Relaxed structures: Zr6InBi

In Zr6InBi, a fraction x of the Bi atoms was replaced by Sb. Every composition used one cell of 16 atoms with 2 of these sites, and the atoms and the lattice relaxed.

Zr12In2BiSb (Fm-3), relaxed in PBEsol (VASP):
{"group": "Fm-3", "cell": {"a": 11.178}, "sites": [["Bi", "4b", 0, 0, 0.5], ["In", "8c", 0.25, 0.25, 0.25], ["Sb", "4a", 0, 0, 0], ["Zr", "48h", 0, 0.1264, 0.2437]]}

Zr6InSb (Pm-3), relaxed in r2SCAN (VASP):
{"group": "Pm-3", "cell": {"a": 5.636}, "sites": [["In", "1a", 0, 0, 0], ["Sb", "1b", 0.5, 0.5, 0.5], ["Zr", "6f", 0, 0.5, 0.248]]}

Zr6InSb (Pm-3), relaxed in PBEsol (VASP):
{"group": "Pm-3", "cell": {"a": 5.568}, "sites": [["In", "1a", 0, 0, 0], ["Sb", "1b", 0.5, 0.5, 0.5], ["Zr", "6f", 0, 0.5, 0.2481]]}
